Relaxed structures: Re

A uniaxial stress strained pure Re along [0001]. Positive strain is tensile. The atoms and the rest of the lattice relaxed, so that the only stress is the imposed one.

Re (P63/mmc), +1% uniaxial strain along [0001], relaxed in PBE (VASP):
{"group": "P6_3/mmc", "cell": {"a": 2.769, "c": 9.041}, "sites": [["Re", "2a", 0, 0, 0], ["Re", "2c", "1/3", "2/3", 0.25]]}

Re (P63/mmc), +1% uniaxial strain along [0001], relaxed in PBEsol (Quantum ESPRESSO):
{"group": "P6_3/mmc", "cell": {"a": 2.745, "c": 8.963}, "sites": [["Re", "2a", 0, 0, 0], ["Re", "2c", "1/3", "2/3", 0.25]]}

Re (P63/mmc), +1% uniaxial strain along [0001], relaxed in r2SCAN (VASP):
{"group": "P6_3/mmc", "cell": {"a": 2.753, "c": 9.001}, "sites": [["Re", "2a", 0, 0, 0], ["Re", "2c", "1/3", "2/3", 0.25]]}

Re (P63/mmc), +2% uniaxial strain along [0001], relaxed in PBE (VASP):
{"group": "P6_3/mmc", "cell": {"a": 2.762, "c": 9.131}, "sites": [["Re", "2a", 0, 0, 0], ["Re", "2c", "1/3", "2/3", 0.25]]}

Re (P63/mmc), +2% uniaxial strain along [0001], relaxed in PBEsol (Quantum ESPRESSO):
{"group": "P6_3/mmc", "cell": {"a": 2.739, "c": 9.052}, "sites": [["Re", "2a", 0, 0, 0], ["Re", "2c", "1/3", "2/3", 0.25]]}

Re (P63/mmc), +2% uniaxial strain along [0001], relaxed in r2SCAN (VASP):
{"group": "P6_3/mmc", "cell": {"a": 2.747, "c": 9.09}, "sites": [["Re", "2a", 0, 0, 0], ["Re", "2c", "1/3", "2/3", 0.25]]}

Re (P63/mmc), +3% uniaxial strain along [0001], relaxed in PBE (VASP):
{"group": "P6_3/mmc", "cell": {"a": 2.757, "c": 9.22}, "sites": [["Re", "2a", 0, 0, 0], ["Re", "2c", "1/3", "2/3", 0.25]]}

Re (P63/mmc), +3% uniaxial strain along [0001], relaxed in PBEsol (Quantum ESPRESSO):
{"group": "P6_3/mmc", "cell": {"a": 2.734, "c": 9.141}, "sites": [["Re", "2a", 0, 0, 0], ["Re", "2c", "1/3", "2/3", 0.25]]}

Re (P63/mmc), +3% uniaxial strain along [0001], relaxed in r2SCAN (VASP):
{"group": "P6_3/mmc", "cell": {"a": 2.741, "c": 9.179}, "sites": [["Re", "2a", 0, 0, 0], ["Re", "2c", "1/3", "2/3", 0.25]]}

Re (P63/mmc), +3% uniaxial strain along [0001], other dimensions held, relaxed in PBE (VASP):
{"group": "P6_3/mmc", "cell": {"a": 2.775, "c": 9.22}, "sites": [["Re", "2a", 0, 0, 0], ["Re", "2c", "1/3", "2/3", 0.25]]}

Re (P63/mmc), +3% uniaxial strain along [0001], other dimensions held, relaxed in PBEsol (Quantum ESPRESSO):
{"group": "P6_3/mmc", "cell": {"a": 2.752, "c": 9.141}, "sites": [["Re", "2a", 0, 0, 0], ["Re", "2c", "1/3", "2/3", 0.25]]}

Re (P63/mmc), +3% uniaxial strain along [0001], other dimensions held, relaxed in r2SCAN (VASP):
{"group": "P6_3/mmc", "cell": {"a": 2.76, "c": 9.179}, "sites": [["Re", "2a", 0, 0, 0], ["Re", "2c", "1/3", "2/3", 0.25]]}
